Relaxed structures: CsRbV2N4

In CsRbV2N4, every N atom was replaced by P or As. Each began in the structure of CsRbV2N4, and the atoms and the lattice relaxed within its symmetry.

CsRbV2N4 (F-43m), relaxed in TM (VASP):
{"group": "F-43m", "cell": {"a": 8.297}, "sites": [["Cs", "4c", 0.25, 0.25, 0.25], ["N", "16e", 0.1251, 0.1251, 0.6251], ["Rb", "4a", 0, 0, 0], ["V", "4b", 0, 0, 0.5], ["V", "4d", 0.25, 0.25, 0.75]]}

CsRbV2N4 (F-43m), relaxed in HSE12s (our DFT code):
{"group": "F-43m", "cell": {"a": 8.195}, "sites": [["Cs", "4d", 0.25, 0.25, 0.75], ["N", "16e", 0.1251, 0.1251, 0.3749], ["Rb", "4a", 0, 0, 0], ["V", "4b", 0, 0, 0.5], ["V", "4c", 0.25, 0.25, 0.25]]}

CsRbV2N4 (F-43m), relaxed in optB88-vdW (CP2K):
{"group": "F-43m", "cell": {"a": 8.344}, "sites": [["Cs", "4c", 0.25, 0.25, 0.25], ["N", "16e", 0.1251, 0.1251, 0.6251], ["Rb", "4a", 0, 0, 0], ["V", "4b", 0, 0, 0.5], ["V", "4d", 0.25, 0.25, 0.75]]}

CsRbV2P4 (F-43m), unstable to distortion according to a learned potential, relaxed in PBEsol (our DFT code):
{"group": "F-43m", "cell": {"a": 10.058}, "sites": [["Cs", "4d", 0.25, 0.25, 0.75], ["P", "16e", 0.125, 0.125, 0.375], ["Rb", "4a", 0, 0, 0], ["V", "4b", 0, 0, 0.5], ["V", "4c", 0.25, 0.25, 0.25]]}

CsRbV2P4 (F-43m), unstable to distortion according to a learned potential, relaxed in HSE06 (our DFT code):
{"group": "F-43m", "cell": {"a": 10.061}, "sites": [["Cs", "4d", 0.25, 0.25, 0.75], ["P", "16e", 0.125, 0.125, 0.375], ["Rb", "4a", 0, 0, 0], ["V", "4b", 0, 0, 0.5], ["V", "4c", 0.25, 0.25, 0.25]]}

CsRbV2P4 (F-43m), unstable to distortion according to a learned potential, relaxed in optB88-vdW (CP2K):
{"group": "F-43m", "cell": {"a": 10.162}, "sites": [["Cs", "4d", 0.25, 0.25, 0.75], ["P", "16e", 0.125, 0.125, 0.375], ["Rb", "4a", 0, 0, 0], ["V", "4b", 0, 0, 0.5], ["V", "4c", 0.25, 0.25, 0.25]]}

CsRbV2As4 (F-43m), unstable to distortion according to a learned potential, relaxed in PBEsol (our DFT code):
{"group": "F-43m", "cell": {"a": 10.44}, "sites": [["As", "16e", 0.125, 0.125, 0.375], ["Cs", "4d", 0.25, 0.25, 0.75], ["Rb", "4a", 0, 0, 0], ["V", "4b", 0, 0, 0.5], ["V", "4c", 0.25, 0.25, 0.25]]}

CsRbV2As4 (F-43m), unstable to distortion according to a learned potential, relaxed in TM (VASP):
{"group": "F-43m", "cell": {"a": 10.476}, "sites": [["As", "16e", 0.125, 0.125, 0.625], ["Cs", "4c", 0.25, 0.25, 0.25], ["Rb", "4a", 0, 0, 0], ["V", "4b", 0, 0, 0.5], ["V", "4d", 0.25, 0.25, 0.75]]}

CsRbV2As4 (F-43m), unstable to distortion according to a learned potential, relaxed in HSE12s (our DFT code):
{"group": "F-43m", "cell": {"a": 10.417}, "sites": [["As", "16e", 0.125, 0.125, 0.375], ["Cs", "4d", 0.25, 0.25, 0.75], ["Rb", "4a", 0, 0, 0], ["V", "4b", 0, 0, 0.5], ["V", "4c", 0.25, 0.25, 0.25]]}

CsRbV2As4 (F-43m), unstable to distortion according to a learned potential, relaxed in HSE06 (our DFT code):
{"group": "F-43m", "cell": {"a": 10.446}, "sites": [["As", "16e", 0.125, 0.125, 0.625], ["Cs", "4c", 0.25, 0.25, 0.25], ["Rb", "4a", 0, 0, 0], ["V", "4b", 0, 0, 0.5], ["V", "4d", 0.25, 0.25, 0.75]]}

CsRbV2As4 (F-43m), unstable to distortion according to a learned potential, relaxed in optB88-vdW (CP2K):
{"group": "F-43m", "cell": {"a": 10.579}, "sites": [["As", "16e", 0.125, 0.125, 0.375], ["Cs", "4d", 0.25, 0.25, 0.75], ["Rb", "4a", 0, 0, 0], ["V", "4b", 0, 0, 0.5], ["V", "4c", 0.25, 0.25, 0.25]]}
